Relaxed structures: Sn2Ge3

One point defect at a time was put into Sn2Ge3: Sn vacancy; Ge interstitial. The perfect cell has 30 atoms. Its lattice was held, and the atoms relaxed.

A neutral Sn vacancy in Sn2Ge3 (I41), 30-atom cell, relaxed in r2SCAN:
29
Lattice="9.5272 0 0 0 9.5272 0 4.7636 4.7636 9.0586" pbc="T T T"
Ge 9.471 9.502 0.73
Sn 5.599 1.983 0.834
Ge 1.831 3.633 0.934
Ge 7.683 5.725 0.913
Sn 3.962 7.651 0.918
Ge 9.587 4.789 2.261
Sn 1.853 8.771 2.427
Sn 7.579 10.295 2.433
Ge 3.696 2.949 2.509
Ge 5.86 6.581 2.471
Ge 4.685 4.868 3.843
Sn 8.719 2.886 3.901
Sn 10.407 6.644 4.02
Ge 2.92 10.612 4.022
Ge 6.555 8.409 4.053
Sn 6.59 3.907 5.429
Ge 4.507 9.197 5.4
Ge 8.439 7.646 5.518
Ge 10.628 11.49 5.502
Sn 3.135 6.096 5.768
Ge 9.639 9.505 6.777
Sn 5.501 11.232 6.907
Ge 11.457 3.861 7.008
Ge 7.548 5.831 7.049
Sn 11.795 8.529 8.13
Ge 9.5 4.799 8.301
Ge 5.572 6.658 8.427
Sn 7.696 10.279 8.451
Ge 13.215 12.38 8.526

A neutral Sn vacancy in Sn2Ge3 (I41), 30-atom cell, relaxed in PBEsol:
29
Lattice="9.5049 0 0 0 9.5049 0 4.7525 4.7525 9.0437" pbc="T T T"
Ge 9.441 9.499 0.715
Sn 5.6 2.012 0.799
Ge 1.813 3.606 0.915
Ge 7.662 5.7 0.913
Sn 3.956 7.647 0.927
Ge 9.576 4.787 2.256
Sn 1.835 8.76 2.431
Sn 7.539 10.263 2.426
Ge 3.684 2.928 2.489
Ge 5.849 6.559 2.475
Ge 4.644 4.852 3.829
Sn 8.7 2.874 3.887
Sn 10.408 6.617 4.036
Ge 2.934 10.577 4.036
Ge 6.528 8.387 4.069
Sn 6.564 3.899 5.41
Ge 8.43 7.629 5.52
Ge 4.468 9.119 5.455
Ge 10.606 11.458 5.498
Sn 3.173 6.107 5.801
Ge 9.656 9.465 6.789
Sn 5.486 11.2 6.897
Ge 11.423 3.863 6.985
Ge 7.494 5.831 7.04
Sn 11.892 8.486 8.062
Ge 9.463 4.804 8.276
Ge 5.457 6.689 8.347
Sn 7.694 10.25 8.442
Ge 13.172 12.351 8.516

A neutral Ge interstitial in Sn2Ge3 (I41), 30-atom cell, relaxed in r2SCAN:
31
Lattice="9.5272 0 0 0 9.5272 0 4.7636 4.7636 9.0586" pbc="T T T"
Ge 8.31 2.427 0.489
Ge 9.561 9.592 0.757
Sn 5.603 1.853 0.907
Ge 1.988 3.69 0.987
Ge 7.594 5.936 0.992
Sn 3.989 7.712 0.961
Ge 9.402 4.544 2.052
Ge 3.771 2.906 2.547
Sn 1.891 8.764 2.481
Ge 5.816 6.67 2.564
Sn 7.638 10.169 2.637
Sn 10.231 6.552 3.744
Ge 4.796 4.779 3.792
Sn 8.734 2.868 3.991
Ge 2.922 10.627 4.049
Ge 6.56 8.359 4.201
Sn 2.802 5.554 5.326
Ge 4.746 9.587 5.372
Sn 6.654 3.988 5.482
Ge 8.53 7.62 5.494
Ge 10.651 11.465 5.547
Ge 9.397 9.627 6.663
Sn 3.903 7.585 6.882
Ge 11.471 3.731 7.042
Ge 7.797 5.812 7.008
Sn 5.56 11.461 7.036
Ge 9.605 4.739 8.294
Sn 11.248 8.943 8.372
Ge 6.017 6.657 8.483
Sn 7.672 10.396 8.505
Ge 13.233 12.508 8.594

A neutral Ge interstitial in Sn2Ge3 (I41), 30-atom cell, relaxed in PBEsol:
31
Lattice="9.5049 0 0 0 9.5049 0 4.7525 4.7525 9.0437" pbc="T T T"
Ge 8.347 2.53 0.608
Ge 9.527 9.577 0.731
Sn 5.594 1.849 0.908
Ge 1.971 3.669 0.98
Ge 7.583 5.898 0.986
Sn 3.98 7.695 0.954
Ge 9.432 4.612 2.104
Ge 3.755 2.887 2.537
Ge 5.8 6.642 2.546
Sn 1.881 8.769 2.451
Sn 7.612 10.11 2.616
Ge 4.779 4.762 3.773
Sn 10.237 6.583 3.768
Sn 8.711 2.853 3.959
Ge 2.915 10.599 4.039
Ge 6.523 8.315 4.202
Sn 2.809 5.531 5.33
Ge 4.724 9.558 5.366
Sn 6.633 3.967 5.458
Ge 8.498 7.596 5.488
Ge 10.622 11.433 5.525
Ge 9.355 9.61 6.631
Sn 3.891 7.569 6.892
Ge 11.443 3.706 7.023
Ge 7.782 5.781 6.987
Sn 5.546 11.428 7.02
Ge 9.592 4.724 8.276
Sn 11.204 8.9 8.346
Ge 5.984 6.631 8.442
Sn 7.654 10.364 8.495
Ge 13.197 12.464 8.576
